HgZn5Se2Te4 (P3)

The starting structure is that of ZnTe (P6_3mc), with 1/6 of the Zn replaced by Hg and 1/3 of the Te replaced by Se in one ordered arrangement.

How was it computed?
We optimised the atoms and lattice with plane-wave r2SCAN in VASP, keeping the symmetry. For comparison we relaxed it with PBEsol (VASP) and the machine-learned potential MACE-MPA-0+D3(BJ).

Computing times, on virtual CPUs of a shared Intel Xeon server
Method | k-points | One run
r2SCAN (VASP) | 4×4×4 | not given
r2SCAN (GPAW) | 4×4×4 | 4.7 min on 8 CPUs
PBEsol (VASP) | 4×4×4 | not given
r2SCAN+D4 (VASP) | 4×4×4 | not given
mTASK (VASP) | 4×4×4 | not given
HSE06 (VASP) | 2×2×2 | not given
MACE-MPA-0+D3(BJ) | n/a | under 1 s on 1 CPU
One run is the wall time to compute the 12-atom cell from scratch, at fixed geometry with those k-points, plus any analysis of its bands, orbitals and charges, which differs between methods. Semilocal runs correct the energies, forces and stresses of HSE06 (VASP) for a coarse k-mesh, and a single run's time leaves them out.

Where are the atoms?
The crystal is trigonal (P3). Its primitive cell in extended XYZ format, in Å:
12
Lattice="3.6892 -6.3899 0 -7.3784 0 0 0 0 -7.0259" pbc="T T T"
Zn -4.815 -0.026 -0.071
Zn -3.689 -2.13 -3.355
Zn -1.305 -2.207 -0.071
Zn -4.949 -4.156 -0.071
Zn 0 0 -3.544
Se -3.689 -2.13 -0.892
Se 0 -4.26 -0.701
Te -4.948 -0.125 -4.447
Te -1.324 -2.042 -4.447
Te -4.796 -4.222 -4.447
Te 0 0 -0.911
Hg 0 -4.26 -3.389

Hg has 1 Se at 2.69 and 3 Te at 2.79 Å.

What is known of its stability?
At 0 K, PBEsol finds no imaginary vibration at the zone centre.

What does the calculation predict?
Property | r2SCAN | PBEsol | MACE-MPA-0+D3(BJ)
Formation energy (eV/atom) | −0.552 | −0.403 | −0.402
Bulk modulus (GPa) | n/a | 52 | 51
Shear modulus (GPa) | n/a | 22 | 19